Relaxed structures: BaCuTeF

In BaCuTeF, every Te atom was replaced by S or Se. Each began in the structure of BaCuTeF, and the atoms and the lattice relaxed within its symmetry.

BaCuSeF (P4/nmm), relaxed in LDA (Quantum ESPRESSO):
{"group": "P4/nmm", "origin": 2, "cell": {"a": 4.125, "c": 8.953}, "sites": [["Ba", "2c", 0.25, 0.25, 0.6734], ["Cu", "2a", 0.25, 0.75, 0], ["F", "2b", 0.25, 0.75, 0.5], ["Se", "2c", 0.25, 0.25, 0.1522]]}

BaCuSeF (P4/nmm), held on the lattice of BaCuTeF, relaxed in PBEsol (VASP):
{"group": "P4/nmm", "origin": 2, "cell": {"a": 4.363, "c": 9.261}, "sites": [["Ba", "2c", 0.25, 0.25, 0.6685], ["Cu", "2a", 0.25, 0.75, 0], ["F", "2b", 0.25, 0.75, 0.5], ["Se", "2c", 0.25, 0.25, 0.1456]]}

BaCuSeF (P4/nmm), held on the lattice of BaCuTeF, relaxed in LDA (Quantum ESPRESSO):
{"group": "P4/nmm", "origin": 2, "cell": {"a": 4.329, "c": 9.109}, "sites": [["Ba", "2c", 0.25, 0.25, 0.6692], ["Cu", "2a", 0.25, 0.75, 0], ["F", "2b", 0.25, 0.75, 0.5], ["Se", "2c", 0.25, 0.25, 0.1448]]}

BaCuSeF (P4/nmm), held on the lattice of BaCuTeF, relaxed in r2SCAN+D3(BJ) (VASP):
{"group": "P4/nmm", "origin": 2, "cell": {"a": 4.399, "c": 9.317}, "sites": [["Ba", "2c", 0.25, 0.25, 0.6678], ["Cu", "2a", 0.25, 0.75, 0], ["F", "2b", 0.25, 0.75, 0.5], ["Se", "2c", 0.25, 0.25, 0.1463]]}
